Relaxed structures: Ta5Si3

In Ta5Si3, every Ta atom was replaced by Ti or Nb. Each began in the structure of Ta5Si3, and the atoms and the lattice relaxed within its symmetry.

Ti5Si3 (I4/mcm), relaxed in PBE (GPAW):
{"group": "I4/mcm", "cell": {"a": 6.564, "c": 11.48}, "sites": [["Si", "4a", 0, 0, 0.25], ["Si", "8h", 0.1313, 0.3687, 0], ["Ti", "4c", 0, 0, 0], ["Ti", "16l", 0.164, 0.336, 0.3487]]}
